Computed properties of Ca2RuPtZn (Imm2)

This crystal was derived from Ca2IrPdZn (Imm2) by replacing Pd by Pt, then replacing Ir by Ru.

Method
Structure relaxed by r2SCAN in our DFT code. Relaxed separately: PBEsol (our DFT code) and the machine-learned potential SevenNet-l3i5.

Computing times, on virtual CPUs of a shared AMD EPYC server
Method | k-points | One run
r2SCAN (our DFT code) | 10×10×10 | 2 min on 1 CPU
PBEsol (our DFT code) | 10×10×10 | 1.9 min on 1 CPU
MS0 (VASP) | 10×10×10 | not given
r2SCAN (our DFT code, second run) | 10×10×10 | 72 s on 1 CPU
SevenNet-l3i5 | n/a | under 1 s on 1 CPU
PBEsol+DMFT (w2dynamics) | 8×8×8 | not given
One run is the wall time to compute the 5-atom cell from scratch, at fixed geometry with those k-points, plus any analysis of its bands, orbitals and charges, which differs between methods. DMFT's k-points and times are for primitive cells, which can have fewer atoms, and one run covers its bands and all the iterations of its loop.

The density of states is a broadened average over interpolated bands, and can be 20% or more from the value at the Fermi level itself.

Structure
The crystal is orthorhombic, Imm2 (No. 44), with a = 4.228 Å, b = 8.812 Å, c = 5.518 Å. Its sites are Ca 4d (0, 0.299, 0.995); Zn 2b (0, 1/2, 0.485); Pt 2a (0, 0, 0.268); Ru 2a (0, 0, 0.740).

Properties
Property | r2SCAN | PBEsol | SevenNet-l3i5
Formation energy (eV/atom) | −0.448 | −0.360 | −0.477
Volume per atom (Å³) | 20.56 | 20.11 | 20.91
Bulk modulus (GPa) | n/a | 86 | 85
Density of states at E_F (states/eV per atom) | 0.69 | 0.72 | n/a
Shear modulus (GPa) | n/a | 34 | 31
Debye temperature from elasticity (K) | n/a | 265 | 255
Highest phonon at Γ (cm⁻¹) | 237 | 243 | 226

It has no band gap in r2SCAN. Dynamical mean-field theory (PBEsol+DMFT in w2dynamics; U = 4.7 eV and J = 0.62 eV on Ru d) describes the paramagnet at 600 K. Such results depend on U and J. The paramagnet is a Fermi liquid. It has a mass enhancement of 1.4 and no large unscreened d moment.

Stability
At 0 K, r2SCAN finds no imaginary vibration at the zone centre.